Relaxed structures: CoNi2Al3

In CoNi2Al3, one Al atom in 18 (next to 2 Co and 6 Ni) was replaced by Zn, Ga or Sn. All runs used one cell of 36 atoms, in which the atoms and the lattice relaxed.

Zn substituting for Al (next to 2 Co and 6 Ni) in CoNi2Al3 (P-3m1), 1 in 18, spin-polarized, relaxed in PBEsol:
{"group": "P-31m", "cell": {"a": 6.978, "c": 9.884}, "sites": [["Al", "1a", 0, 0, 0], ["Al", "2c", "1/3", "2/3", 0], ["Al", "2d", "1/3", "2/3", 0.5], ["Al", "6k", 0, 0.3317, 0.6669], ["Al", "6k", 0, 0.3336, 0.1673], ["Co", "2e", 0, 0, 0.2476], ["Co", "4h", "1/3", "2/3", 0.2505], ["Ni", "6k", 0, 0.3338, 0.9145], ["Ni", "6k", 0, 0.336, 0.4143], ["Zn", "1b", 0, 0, 0.5]]}

Ga substituting for Al (next to 2 Co and 6 Ni) in CoNi2Al3 (P-3m1), 1 in 18, spin-polarized, relaxed in PBEsol:
{"group": "P-31m", "cell": {"a": 6.983, "c": 9.885}, "sites": [["Al", "1b", 0, 0, 0.5], ["Al", "2c", "1/3", "2/3", 0], ["Al", "2d", "1/3", "2/3", 0.5], ["Al", "6k", 0, 0.333, 0.6673], ["Al", "6k", 0, 0.3347, 0.1679], ["Co", "2e", 0, 0, 0.2494], ["Co", "4h", "1/3", "2/3", 0.25], ["Ga", "1a", 0, 0, 0], ["Ni", "6k", 0, 0.3333, 0.9146], ["Ni", "6k", 0, 0.3334, 0.4147]]}

Sn substituting for Al (next to 2 Co and 6 Ni) in CoNi2Al3 (P-3m1), 1 in 18, relaxed in PBEsol:
{"group": "P-31m", "cell": {"a": 7.017, "c": 9.954}, "sites": [["Al", "1a", 0, 0, 0], ["Al", "2c", "1/3", "2/3", 0], ["Al", "2d", "1/3", "2/3", 0.5], ["Al", "6k", 0, 0.3334, 0.166], ["Al", "6k", 0, 0.3357, 0.6708], ["Co", "2e", 0, 0, 0.2444], ["Co", "4h", "1/3", "2/3", 0.2484], ["Ni", "6k", 0, 0.3339, 0.9154], ["Ni", "6k", 0, 0.3418, 0.4113], ["Sn", "1b", 0, 0, 0.5]]}

Sn substituting for Al (next to 2 Co and 6 Ni) in CoNi2Al3 (P-3m1), 1 in 18, relaxed in r2SCAN+rVV10:
{"group": "P-31m", "cell": {"a": 7.004, "c": 9.938}, "sites": [["Al", "1a", 0, 0, 0], ["Al", "2c", "1/3", "2/3", 0], ["Al", "2d", "1/3", "2/3", 0.5], ["Al", "6k", 0, 0.3334, 0.1658], ["Al", "6k", 0, 0.3358, 0.6705], ["Co", "2e", 0, 0, 0.2442], ["Co", "4h", "1/3", "2/3", 0.2481], ["Ni", "6k", 0, 0.3339, 0.9149], ["Ni", "6k", 0, 0.3416, 0.4106], ["Sn", "1b", 0, 0, 0.5]]}
